Crystal record: Cu2SnSTe2 (P3m1)

Cu2SnSTe2 was modelled from In2GeSTe2 (P3m1; itself made from InTe by substitution) by replacing Ge by Sn, then replacing In by Cu.

How was it computed?
PBEsol: plane-wave DFT (our DFT code), gave the structure
MACE-MPA-0: machine-learned potential, relaxed for itself
r2SCAN: meta-GGA DFT (our DFT code), relaxed for itself

Computing times, on virtual CPUs of a shared AMD EPYC server
Method | k-points | One run
PBEsol (our DFT code) | 9×9×3 | 34 s on 1 CPU
r2SCAN (our DFT code) | 9×9×3 | 34 s on 1 CPU
r2SCAN-L (VASP) | 9×9×3 | not given
MACE-MPA-0 | n/a | under 1 s on 1 CPU
One run is the wall time to compute the 6-atom cell from scratch, at fixed geometry with those k-points, plus any analysis of its bands, orbitals and charges, which differs between methods.

A machine-learned potential finds that this structure, once disturbed, distorts and gains at least 62 meV per atom. PBEsol: This metal's shear constants change too much with the k-mesh or smearing to give. The formation energy's elemental references include the S8 molecule. The density of states is a broadened average over interpolated bands, and can be 20% or more from the value at the Fermi level itself.

What does the calculation predict?
Property | Method and value
Formation energy (eV/atom) | PBEsol gives −0.100, MACE-MPA-0 gives −0.100, r2SCAN gives −0.081
Volume per atom (Å³) | PBEsol gives 20.56, MACE-MPA-0 gives 21.84, r2SCAN gives 21.37
Bulk modulus (GPa) | PBEsol gives 77
Density of states at E_F (states/eV per atom) | PBEsol gives 0.61, r2SCAN gives 0.64

It has no band gap in PBEsol. With 12×12×5 k-points in place of 9×9×3, PBEsol gives a density of states at E_F of 0.56 states/eV per atom.

What is known of its stability?
At 0 K, PBEsol finds no imaginary vibration at the zone centre, though r2SCAN finds it unstable, with imaginary vibration at the zone centre (down to 41i cm⁻¹).

Where are the atoms?
The crystal is trigonal (P3m1). Its primitive cell in POSCAR format:
Cu2SnSTe2
1.0
3.8404 0 0
-1.9202 3.3259 0
0 0 9.6579
S Sn Cu Te
1 1 2 2
Direct
0.6667 0.3333 0.7955
0 0 0.9731
0.6667 0.3333 0.3476
0.3333 0.6667 0.6803
0.3333 0.6667 0.195
0 0 0.5086